Relaxed structures: Ti3Pt

In Ti3Pt, one Ti atom in 24 was replaced by Al, Ga or Ir. All runs used one cell of 32 atoms, in which the atoms and the lattice relaxed.

Al substituting for Ti in Ti3Pt (Pm-3n), 1 in 24, relaxed in r2SCAN:
{"group": "I-4m2", "cell": {"a": 9.971, "c": 10.17}, "sites": [["Al", "2d", 0, 0.5, 0.75], ["Pt", "8i", 0, 0.2493, 0.3746], ["Pt", "8i", 0, 0.2523, 0.8773], ["Ti", "2a", 0, 0, 0], ["Ti", "2b", 0, 0, 0.5], ["Ti", "2c", 0, 0.5, 0.25], ["Ti", "4e", 0, 0, 0.2499], ["Ti", "4f", 0, 0.5, 0.006], ["Ti", "16j", 0.1244, 0.2513, 0.6254], ["Ti", "16j", 0.1252, 0.2512, 0.1266]]}

Al substituting for Ti in Ti3Pt (Pm-3n), 1 in 24, relaxed in PBEsol:
{"group": "I-4m2", "cell": {"a": 9.902, "c": 10.07}, "sites": [["Al", "2d", 0, 0.5, 0.75], ["Pt", "8i", 0, 0.2493, 0.3748], ["Pt", "8i", 0, 0.2519, 0.8768], ["Ti", "2a", 0, 0, 0], ["Ti", "2b", 0, 0, 0.5], ["Ti", "2c", 0, 0.5, 0.25], ["Ti", "4e", 0, 0, 0.2503], ["Ti", "4f", 0, 0.5, 0.0065], ["Ti", "16j", 0.1247, 0.2512, 0.625], ["Ti", "16j", 0.125, 0.2508, 0.1266]]}

Al substituting for Ti in Ti3Pt (Pm-3n), 1 in 24, relaxed in r2SCAN+SOC:
{"group": "I-4m2", "cell": {"a": 9.963, "c": 10.161}, "sites": [["Al", "2d", 0, 0.5, 0.75], ["Pt", "8i", 0, 0.2493, 0.3745], ["Pt", "8i", 0, 0.2523, 0.8772], ["Ti", "2a", 0, 0, 0], ["Ti", "2b", 0, 0, 0.5], ["Ti", "2c", 0, 0.5, 0.25], ["Ti", "4e", 0, 0, 0.2498], ["Ti", "4f", 0, 0.5, 0.0059], ["Ti", "16j", 0.1243, 0.2513, 0.6253], ["Ti", "16j", 0.1252, 0.2512, 0.1265]]}

Al substituting for Ti in Ti3Pt (Pm-3n), 1 in 24, relaxed in HSE06:
{"group": "I-4m2", "cell": {"a": 9.936, "c": 10.178}, "sites": [["Al", "2d", 0, 0.5, 0.75], ["Pt", "8i", 0, 0.249, 0.3745], ["Pt", "8i", 0, 0.2534, 0.8778], ["Ti", "2a", 0, 0, 0], ["Ti", "2b", 0, 0, 0.5], ["Ti", "2c", 0, 0.5, 0.25], ["Ti", "4e", 0, 0, 0.2485], ["Ti", "4f", 0, 0.5, 0.0067], ["Ti", "16j", 0.1243, 0.2502, 0.6257], ["Ti", "16j", 0.1253, 0.2521, 0.1263]]}

Ga substituting for Ti in Ti3Pt (Pm-3n), 1 in 24, relaxed in r2SCAN:
{"group": "I-4m2", "cell": {"a": 9.978, "c": 10.15}, "sites": [["Ga", "2d", 0, 0.5, 0.75], ["Pt", "8i", 0, 0.25, 0.8777], ["Pt", "8i", 0, 0.25, 0.3754], ["Ti", "2a", 0, 0, 0], ["Ti", "2b", 0, 0, 0.5], ["Ti", "2c", 0, 0.5, 0.25], ["Ti", "4e", 0, 0, 0.251], ["Ti", "4f", 0, 0.5, 0.0041], ["Ti", "16j", 0.1249, 0.2518, 0.1266], ["Ti", "16j", 0.125, 0.2511, 0.6256]]}

Ga substituting for Ti in Ti3Pt (Pm-3n), 1 in 24, relaxed in PBEsol:
{"group": "I-4m2", "cell": {"a": 9.905, "c": 10.055}, "sites": [["Ga", "2d", 0, 0.5, 0.75], ["Pt", "8i", 0, 0.2499, 0.3754], ["Pt", "8i", 0, 0.2499, 0.8772], ["Ti", "2a", 0, 0, 0], ["Ti", "2b", 0, 0, 0.5], ["Ti", "2c", 0, 0.5, 0.25], ["Ti", "4e", 0, 0, 0.2512], ["Ti", "4f", 0, 0.5, 0.0045], ["Ti", "16j", 0.1248, 0.2514, 0.1266], ["Ti", "16j", 0.1251, 0.2511, 0.6253]]}

Ga substituting for Ti in Ti3Pt (Pm-3n), 1 in 24, relaxed in r2SCAN+SOC:
{"group": "I-4m2", "cell": {"a": 9.97, "c": 10.141}, "sites": [["Ga", "2d", 0, 0.5, 0.75], ["Pt", "8i", 0, 0.25, 0.3753], ["Pt", "8i", 0, 0.25, 0.8777], ["Ti", "2a", 0, 0, 0], ["Ti", "2b", 0, 0, 0.5], ["Ti", "2c", 0, 0.5, 0.25], ["Ti", "4e", 0, 0, 0.251], ["Ti", "4f", 0, 0.5, 0.004], ["Ti", "16j", 0.125, 0.2518, 0.1265], ["Ti", "16j", 0.125, 0.2511, 0.6255]]}

Ga substituting for Ti in Ti3Pt (Pm-3n), 1 in 24, relaxed in HSE06:
{"group": "I-4m2", "cell": {"a": 9.946, "c": 10.154}, "sites": [["Ga", "2d", 0, 0.5, 0.75], ["Pt", "8i", 0, 0.2501, 0.3757], ["Pt", "8i", 0, 0.2512, 0.8777], ["Ti", "2a", 0, 0, 0], ["Ti", "2b", 0, 0, 0.5], ["Ti", "2c", 0, 0.5, 0.25], ["Ti", "4e", 0, 0, 0.2506], ["Ti", "4f", 0, 0.5, 0.0054], ["Ti", "16j", 0.1248, 0.2524, 0.1264], ["Ti", "16j", 0.1253, 0.25, 0.6256]]}

Ir substituting for Ti in Ti3Pt (Pm-3n), 1 in 24, relaxed in r2SCAN:
{"group": "I-4m2", "cell": {"a": 9.996, "c": 10.069}, "sites": [["Ir", "2d", 0, 0.5, 0.75], ["Pt", "8i", 0, 0.2472, 0.8781], ["Pt", "8i", 0, 0.251, 0.3764], ["Ti", "2a", 0, 0, 0], ["Ti", "2b", 0, 0, 0.5], ["Ti", "2c", 0, 0.5, 0.25], ["Ti", "4e", 0, 0, 0.2511], ["Ti", "4f", 0, 0.5, 0.5048], ["Ti", "16j", 0.1243, 0.2532, 0.627], ["Ti", "16j", 0.1249, 0.2514, 0.1252]]}

Ir substituting for Ti in Ti3Pt (Pm-3n), 1 in 24, relaxed in PBEsol:
{"group": "I-4m2", "cell": {"a": 9.918, "c": 9.993}, "sites": [["Ir", "2d", 0, 0.5, 0.75], ["Pt", "8i", 0, 0.2478, 0.8779], ["Pt", "8i", 0, 0.2508, 0.3761], ["Ti", "2a", 0, 0, 0], ["Ti", "2b", 0, 0, 0.5], ["Ti", "2c", 0, 0.5, 0.25], ["Ti", "4e", 0, 0, 0.251], ["Ti", "4f", 0, 0.5, 0.504], ["Ti", "16j", 0.1243, 0.2532, 0.6267], ["Ti", "16j", 0.125, 0.2509, 0.1253]]}

Ir substituting for Ti in Ti3Pt (Pm-3n), 1 in 24, relaxed in r2SCAN+SOC:
{"group": "I-4m2", "cell": {"a": 9.988, "c": 10.063}, "sites": [["Ir", "2d", 0, 0.5, 0.75], ["Pt", "8i", 0, 0.2474, 0.878], ["Pt", "8i", 0, 0.2509, 0.3763], ["Ti", "2a", 0, 0, 0], ["Ti", "2b", 0, 0, 0.5], ["Ti", "2c", 0, 0.5, 0.25], ["Ti", "4e", 0, 0, 0.2511], ["Ti", "4f", 0, 0.5, 0.5044], ["Ti", "16j", 0.1243, 0.2532, 0.6269], ["Ti", "16j", 0.1249, 0.2513, 0.1252]]}

Ir substituting for Ti in Ti3Pt (Pm-3n), 1 in 24, relaxed in HSE06:
{"group": "I-4m2", "cell": {"a": 9.966, "c": 10.057}, "sites": [["Ir", "2d", 0, 0.5, 0.75], ["Pt", "8i", 0, 0.2478, 0.8783], ["Pt", "8i", 0, 0.2511, 0.3761], ["Ti", "2a", 0, 0, 0], ["Ti", "2b", 0, 0, 0.5], ["Ti", "2c", 0, 0.5, 0.25], ["Ti", "4e", 0, 0, 0.2506], ["Ti", "4f", 0, 0.5, 0.5048], ["Ti", "16j", 0.1236, 0.2529, 0.6272], ["Ti", "16j", 0.1252, 0.2523, 0.125]]}
